Orthorhombic EuHgSnSe4 from first principles

The starting structure is that of BaHgSnS4 (Pnn2), with Ba replaced by Eu, and S replaced by Se.

VASP relaxed the atoms and the lattice in PBE+U, with PBE PAW potentials (Se, Sn_d, Eu, Hg), a 520 eV cutoff, Gaussian smearing of 0.05 eV, U = 6 eV on Eu f and 2×2×3 k-points along the computed cell's own vectors. The spins are collinear and spin–orbit coupling is left out, so no moment has an orbital part. An atom's moment is the part within a sphere round it, so the atoms' moments needn't add up to the cell's. In a test, a search of spin orders like the one below ended with antiparallel spins for three in four known antiferromagnets, and with parallel ones for seven in eight ferromagnets.

Computing times, on virtual CPUs of a shared Intel Xeon server
Method | k-points | Work | Runs | Total CPU time
PBE+U (VASP) | 2×2×3 | 1 cell of 28 atoms, relaxed | 5 | 31 h
A total includes any relaxation, mostly from another method's geometry, and further runs for band edges, spin states, other properties or references, whose cells and meshes can differ.

The PBE+U formation energy is against the pure elements, each relaxed by the same method. It includes the fitted corrections of Wang et al. (2021) that the Materials Project uses: −0.472 eV for each Se. In a test on known compounds, such values lay typically 0.05 eV per atom from measured enthalpies, and over 0.18 in one case of ten. It doesn't show whether the crystal is stable against other compounds.

Property | Method and value
Net spin moment of the 28-atom cell | PBE+U gives 28.00 μB
Formation energy | PBE+U gives −1.047 eV/atom
Volume | PBE+U gives 30.45 Å³ per atom

In PBE+U the state given has parallel spins, and a gap at the computed k-points. Its spins started with sizes of 7 μB on Eu. The crystal was first relaxed from a start with parallel spins, and two other patterns of signs were then tried at that geometry. The first state is the one given. The nearest other had antiparallel spins that cancel, and lay within 1 meV per atom of Eu of it, above or below. So small a difference leaves the true order open. The relaxation kept the symmetry of the atoms and their starting spins. Any distortions of under 0.02 Å were then averaged out. The crystal started in the space group Pnn2 and ended in Ama2.

The crystal is orthorhombic, Ama2 (No. 40), with a = 11.115 Å, b = 11.127 Å, c = 6.894 Å. These and the sites are of the conventional cell, and the computed one has 28 atoms.

Element | Site | Position | Spin moment in PBE+U (μB)
Se | 8c | 0.0697, 0.2387, 0.7734 | −0.01
Se | 4b | 1/4, 0.4211, 0.3511 | −0.01
Se | 4b | 1/4, 0.0591, 0.2752 | −0.01
Sn | 4b | 1/4, 0.2175, 0.5396 | 0.00
Eu | 4a | 0, 0, 0.0510 | 6.74
Hg | 4b | 3/4, 0.1609, 0.4960 | 0.00